Relaxed structures: Pt4SSe7

In Pt4SSe7, one Pt atom in 12 (site 4 of 4) was replaced by Rh or Sb. All runs used one cell of 36 atoms, in which the atoms and the lattice relaxed.

Rh substituting for Pt (site 4 of 4) in Pt4SSe7 (P3m1), 1 in 12, relaxed in r2SCAN+D3(BJ):
{"group": "P31m", "cell": {"a": 6.43, "c": 20.341}, "sites": [["Pt", "1a", 0, 0, 0.0025], ["Pt", "1a", 0, 0, 0.2443], ["Pt", "1a", 0, 0, 0.5027], ["Pt", "2b", "1/3", "2/3", 0.0023], ["Pt", "2b", "1/3", "2/3", 0.2443], ["Pt", "2b", "1/3", "2/3", 0.503], ["Pt", "2b", "1/3", "2/3", 0.7523], ["Rh", "1a", 0, 0, 0.7523], ["S", "3c", 0, 0.6664, 0.0596], ["Se", "3c", 0, 0.3302, 0.6894], ["Se", "3c", 0, 0.333, 0.9393], ["Se", "3c", 0, 0.3333, 0.1804], ["Se", "3c", 0, 0.3336, 0.4387], ["Se", "3c", 0, 0.6667, 0.3084], ["Se", "3c", 0, 0.6671, 0.5668], ["Se", "3c", 0, 0.6695, 0.8155]]}

Rh substituting for Pt (site 4 of 4) in Pt4SSe7 (P3m1), 1 in 12, relaxed in rVV10:
{"group": "P31m", "cell": {"a": 6.577, "c": 20.439}, "sites": [["Pt", "1a", 0, 0, 0.0036], ["Pt", "1a", 0, 0, 0.2452], ["Pt", "1a", 0, 0, 0.5009], ["Pt", "2b", "1/3", "2/3", 0.0035], ["Pt", "2b", "1/3", "2/3", 0.2452], ["Pt", "2b", "1/3", "2/3", 0.5011], ["Pt", "2b", "1/3", "2/3", 0.7523], ["Rh", "1a", 0, 0, 0.7522], ["S", "3c", 0, 0.6665, 0.0615], ["Se", "3c", 0, 0.3296, 0.6883], ["Se", "3c", 0, 0.333, 0.9395], ["Se", "3c", 0, 0.3333, 0.1802], ["Se", "3c", 0, 0.3335, 0.436], ["Se", "3c", 0, 0.6667, 0.3102], ["Se", "3c", 0, 0.667, 0.566], ["Se", "3c", 0, 0.6701, 0.8164]]}

Rh substituting for Pt (site 4 of 4) in Pt4SSe7 (P3m1), 1 in 12, relaxed in HSE06+D3(BJ):
{"group": "P31m", "cell": {"a": 6.39, "c": 19.023}, "sites": [["Pt", "1a", 0, 0, 0.0043], ["Pt", "1a", 0, 0, 0.2455], ["Pt", "1a", 0, 0, 0.5001], ["Pt", "2b", "1/3", "2/3", 0.004], ["Pt", "2b", "1/3", "2/3", 0.2455], ["Pt", "2b", "1/3", "2/3", 0.5003], ["Pt", "2b", "1/3", "2/3", 0.7522], ["Rh", "1a", 0, 0, 0.7522], ["S", "3c", 0, 0.6665, 0.0639], ["Se", "3c", 0, 0.33, 0.6862], ["Se", "3c", 0, 0.3328, 0.9378], ["Se", "3c", 0, 0.3333, 0.1784], ["Se", "3c", 0, 0.3335, 0.4333], ["Se", "3c", 0, 0.6667, 0.3126], ["Se", "3c", 0, 0.6672, 0.5674], ["Se", "3c", 0, 0.6699, 0.8183]]}

Sb substituting for Pt (site 4 of 4) in Pt4SSe7 (P3m1), 1 in 12, relaxed in r2SCAN+D3(BJ):
{"group": "P31m", "cell": {"a": 6.422, "c": 21.32}, "sites": [["Pt", "1a", 0, 0, 0.0129], ["Pt", "1a", 0, 0, 0.2444], ["Pt", "1a", 0, 0, 0.4918], ["Pt", "2b", "1/3", "2/3", 0.0121], ["Pt", "2b", "1/3", "2/3", 0.2444], ["Pt", "2b", "1/3", "2/3", 0.4926], ["Pt", "2b", "1/3", "2/3", 0.7527], ["S", "3c", 0, 0.666, 0.0668], ["Sb", "1a", 0, 0, 0.7526], ["Se", "3c", 0, 0.3318, 0.9516], ["Se", "3c", 0, 0.3333, 0.1833], ["Se", "3c", 0, 0.3341, 0.4312], ["Se", "3c", 0, 0.3567, 0.6851], ["Se", "3c", 0, 0.6431, 0.8204], ["Se", "3c", 0, 0.6668, 0.3057], ["Se", "3c", 0, 0.6683, 0.554]]}

Sb substituting for Pt (site 4 of 4) in Pt4SSe7 (P3m1), 1 in 12, relaxed in rVV10:
{"group": "P31m", "cell": {"a": 6.594, "c": 20.903}, "sites": [["Pt", "1a", 0, 0, 0.0111], ["Pt", "1a", 0, 0, 0.2454], ["Pt", "1a", 0, 0, 0.4929], ["Pt", "2b", "1/3", "2/3", 0.01], ["Pt", "2b", "1/3", "2/3", 0.2454], ["Pt", "2b", "1/3", "2/3", 0.494], ["Pt", "2b", "1/3", "2/3", 0.7524], ["S", "3c", 0, 0.666, 0.0666], ["Sb", "1a", 0, 0, 0.7524], ["Se", "3c", 0, 0.3315, 0.9476], ["Se", "3c", 0, 0.3333, 0.1822], ["Se", "3c", 0, 0.334, 0.4305], ["Se", "3c", 0, 0.3583, 0.6822], ["Se", "3c", 0, 0.6419, 0.8229], ["Se", "3c", 0, 0.6667, 0.3087], ["Se", "3c", 0, 0.6686, 0.5575]]}

Sb substituting for Pt (site 4 of 4) in Pt4SSe7 (P3m1), 1 in 12, relaxed in HSE06+D3(BJ) (doubtful: it relaxed to a cell whose proportions differ from the given one's by over 8%):
{"group": "P31m", "cell": {"a": 6.394, "c": 19.597}, "sites": [["Pt", "1a", 0, 0, 0.0127], ["Pt", "1a", 0, 0, 0.2458], ["Pt", "1a", 0, 0, 0.4912], ["Pt", "2b", "1/3", "2/3", 0.0116], ["Pt", "2b", "1/3", "2/3", 0.2458], ["Pt", "2b", "1/3", "2/3", 0.4925], ["Pt", "2b", "1/3", "2/3", 0.7523], ["S", "3c", 0, 0.666, 0.0699], ["Sb", "1a", 0, 0, 0.7518], ["Se", "3c", 0, 0.3312, 0.9472], ["Se", "3c", 0, 0.3333, 0.1807], ["Se", "3c", 0, 0.3342, 0.4271], ["Se", "3c", 0, 0.3552, 0.6801], ["Se", "3c", 0, 0.6458, 0.8244], ["Se", "3c", 0, 0.6668, 0.3109], ["Se", "3c", 0, 0.6692, 0.5578]]}
